Ta2NbSbO10 (Pm)

This crystal was derived from Ta2NbVO10 (Pm; itself made from Ta2O5 by substitution) by replacing V by Sb.

Method
We optimised the atoms and lattice with plane-wave PBE in VASP, keeping the symmetry. For comparison we relaxed it with the machine-learned potential PET-OMAD-S.

Computing times, on virtual CPUs of a shared server
Method | k-points | One run
PBE (VASP) | 8×8×2 | 3.9 min on 2 CPUs
PET-OMAD-S | n/a | under 1 s on 1 CPU
One run is the wall time to compute the 14-atom cell from scratch, at fixed geometry with those k-points, plus any analysis of its bands, orbitals and charges, which differs between methods.

Properties
Method | Band gap (eV) | Formation energy (eV/atom) | Volume per atom (Å³) | Harmonic-mean electron mass (m_e)
PBE | 1.18 | −2.401 | 14.16 | 0.704
PET-OMAD-S | n/a | n/a | 13.82 | n/a

In PBE the gap is indirect; the valence edge is mainly O p; the conduction edge is mainly Sb s and O p.

Stability
At 0 K, PET-OMAD-S finds it unstable, with imaginary vibration at the zone centre (down to 36i cm⁻¹).

Structure
Monoclinic, Pm (No. 6), with a = 3.893 Å, b = 3.877 Å, c = 13.132 Å, β = 90.0°
O 1b (0.002, 1/2, 0.1845), 1a (0.005, 0, 0.3142), 1a (0.005, 0, 0.6877), 1b (0.999, 1/2, 0.8114), 1a (0.494, 0, 0.8540), 1b (0.509, 1/2, 0.6447), 1b (0.509, 1/2, 0.3479), 1b (0.008, 1/2, 0.4992), 1a (0.000, 0, 0), 1a (0.498, 0, 0.1455)
Sb 1b (0.010, 1/2, 0.6483)
Nb 1a (0.958, 0, 0.8573)
Ta 1a (0.984, 0, 0.1488), 1b (0.020, 1/2, 0.3565)

Ta has 6 O at 1.87 to 2.26 Å; Nb has 6 O at 1.81 to 2.23 Å; Sb has 6 O at 1.94 to 2.14 Å.